Crystal record: SrLa2Zn3Ag3 (P-62m)

This crystal was derived from SrLa2Cu6 (P6/mmm) by replacing 50% of the Cu by Ag in an ordered pattern, then replacing Cu by Zn.

Structure relaxed by r2SCAN in the program VASP. Relaxed separately: PBEsol (VASP) and the machine-learned potential PET-OMat-S.

Computing times, on virtual CPUs of a shared Intel Xeon server
Method | k-points | One run
r2SCAN (VASP) | 5×5×8 | 3.2 min on 8 CPUs
PBEsol (VASP) | 5×5×8 | 3.1 min on 2 CPUs
PET-OMat-S | n/a | under 1 s on 1 CPU
One run is the wall time to compute the 9-atom cell from scratch, at fixed geometry with those k-points, plus any analysis of its bands, orbitals and charges, which differs between methods.

The density of states is a broadened average over interpolated bands, and can be 20% or more from the value at the Fermi level itself.

The crystal is hexagonal (P-62m). Its primitive cell in JSON:
{"lattice_angstrom": [[4.0039, 0.0, 6.935], [4.0039, 0.0, -6.935], [0.0, 3.9851, 0.0]], "species": ["Ag", "Ag", "Ag", "Zn", "Zn", "Zn", "Sr", "La", "La"], "fractional": [[0.3336, 0.0, 0.5], [0.6664, 0.6664, 0.5], [0.0, 0.3336, 0.5], [0.6652, 0.0, 0.5], [0.3348, 0.3348, 0.5], [0.0, 0.6652, 0.5], [0.0, 0.0, 0.0], [0.3333, 0.6667, 0.0], [0.6667, 0.3333, 0.0]]}

Property | Method and value
Formation energy (eV/atom) | r2SCAN gives −0.312, PBEsol gives −0.274, PET-OMat-S gives −0.324
Volume per atom (Å³) | r2SCAN gives 24.59, PBEsol gives 23.29, PET-OMat-S gives 24.76
Bulk modulus (GPa) | PET-OMat-S gives 45
Density of states at E_F (states/eV per atom) | r2SCAN gives 0.74, PBEsol gives 0.75

It has no band gap in r2SCAN.

At 0 K, PET-OMat-S finds no imaginary vibration in a supercell of 18 atoms.